Relaxed structures: RuCoNi2

Films of RuCoNi2 with (11-20) faces were cut to different thicknesses. Each has the bulk's composition, and bare surfaces. The in-plane lattice was held at the bulk's, and all atoms relaxed.

The (11-20) surface of RuCoNi2 (R-3m), 3.8 Å film, spin-polarized, relaxed in PBEsol:
12
Lattice="8.2783 0 0 -0.7757 4.32 0 0 0 15.534" pbc="T T F"
Ru 4.139 0 6.561
Ni 1.825 1.064 6.616
Ni 5.678 3.256 6.616
Co -0.388 2.16 6.665
Co 0 0 7.767
Ni 6.058 1.091 7.767
Ru 3.751 2.16 7.767
Ni 1.444 3.229 7.767
Ni 1.825 1.064 8.918
Co -0.388 2.16 8.869
Ni 5.678 3.256 8.918
Ru 4.139 0 8.973

The (11-20) surface of RuCoNi2 (R-3m), 5.1 Å film, spin-polarized, relaxed in PBEsol:
16
Lattice="8.2783 0 0 -0.7757 4.32 0 0 0 16.8011" pbc="T T F"
Ru 4.139 0 6.572
Ni 1.806 1.083 6.652
Co -0.388 2.16 6.743
Ni 5.696 3.237 6.652
Co 0 0 7.749
Ni 6.055 1.076 7.697
Ru 3.751 2.16 7.654
Ni 1.447 3.244 7.697
Ru 4.139 0 9.147
Ni 1.835 1.084 9.104
Co -0.388 2.16 9.052
Ni 5.668 3.236 9.104
Co 0 0 10.058
Ni 6.084 1.077 10.149
Ni 1.418 3.243 10.149
Ru 3.751 2.16 10.229

The (11-20) surface of RuCoNi2 (R-3m), 6.3 Å film, spin-polarized, relaxed in PBEsol:
20
Lattice="8.2783 0 0 -0.7757 4.32 0 0 0 18.0681" pbc="T T F"
Ru 4.139 0 6.545
Ni 1.783 1.064 6.658
Co -0.388 2.16 6.744
Ni 5.719 3.256 6.658
Ru 3.751 2.16 7.624
Ni 6.056 1.077 7.726
Ni 1.447 3.243 7.726
Co 0 0 7.806
Ru 4.139 0 9.034
Ni 1.835 1.089 9.034
Co -0.388 2.16 9.034
Ni 5.668 3.231 9.034
Co 0 0 10.262
Ni 6.056 1.077 10.343
Ni 1.447 3.243 10.343
Ru 3.751 2.16 10.444
Co -0.388 2.16 11.324
Ni 1.783 1.064 11.41
Ni 5.719 3.256 11.41
Ru 4.139 0 11.523

The (11-20) surface of RuCoNi2 (R-3m), 7.6 Å film, spin-polarized, relaxed in PBEsol:
24
Lattice="8.2783 0 0 -0.7757 4.32 0 0 0 19.3351" pbc="T T F"
Ru 4.139 0 6.553
Ni 1.786 1.055 6.652
Ni 5.717 3.265 6.652
Co -0.388 2.16 6.775
Ru 3.751 2.16 7.592
Co 0 0 7.814
Ni 6.056 1.09 7.754
Ni 1.447 3.23 7.754
Ni 1.829 1.085 9.046
Ni 5.674 3.235 9.046
Ru 4.139 0 9.076
Co -0.388 2.16 9.081
Co 0 0 10.254
Ni 6.062 1.075 10.289
Ru 3.751 2.16 10.259
Ni 1.441 3.245 10.289
Co -0.388 2.16 11.521
Ni 1.835 1.07 11.581
Ni 5.668 3.25 11.581
Ru 4.139 0 11.743
Co 0 0 12.56
Ni 6.105 1.105 12.683
Ni 1.398 3.215 12.683
Ru 3.751 2.16 12.782
